Relaxed structures: Pb2HfTiO6

In Pb2HfTiO6, every Pb atom was replaced by Ge, Sr or Sn. Each began in the structure of Pb2HfTiO6, and the atoms and the lattice relaxed within its symmetry.

Sr2HfTiO6 (Pmm2), unstable to distortion according to a learned potential, relaxed in PBE (VASP):
{"group": "Pmm2", "cell": {"a": 4.055, "b": 8.016, "c": 4.115}, "sites": [["Hf", "1a", 0, 0, 0.9261], ["O", "1a", 0, 0, 0.4352], ["O", "1b", 0, 0.5, 0.4477], ["O", "1c", 0.5, 0, 0.9515], ["O", "1d", 0.5, 0.5, 0.9355], ["O", "2g", 0, 0.2599, 0.9506], ["Sr", "2h", 0.5, 0.2608, 0.3948], ["Ti", "1b", 0, 0.5, 0.8931]]}

Sn2HfTiO6 (Pmm2), unstable to distortion according to a learned potential, relaxed in PBE (VASP):
{"group": "Pmm2", "cell": {"a": 3.98, "b": 7.882, "c": 4.462}, "sites": [["Hf", "1a", 0, 0, 0.8791], ["O", "1a", 0, 0, 0.4462], ["O", "1b", 0, 0.5, 0.4924], ["O", "1c", 0.5, 0, 0.9913], ["O", "1d", 0.5, 0.5, 0.9936], ["O", "2g", 0, 0.2585, 0.9934], ["Sn", "2h", 0.5, 0.2556, 0.3053], ["Ti", "1b", 0, 0.5, 0.8801]]}

Sn2HfTiO6 (Pmm2), held on the lattice of Pb2HfTiO6, relaxed in PBE (VASP):
{"group": "Pmm2", "cell": {"a": 4.054, "b": 8.012, "c": 4.287}, "sites": [["Hf", "1a", 0, 0, 0.895], ["O", "1a", 0, 0, 0.4398], ["O", "1b", 0, 0.5, 0.483], ["O", "1c", 0.5, 0, 0.9853], ["O", "1d", 0.5, 0.5, 0.9919], ["O", "2g", 0, 0.2594, 0.9901], ["Sn", "2h", 0.5, 0.257, 0.3086], ["Ti", "1b", 0, 0.5, 0.8875]]}
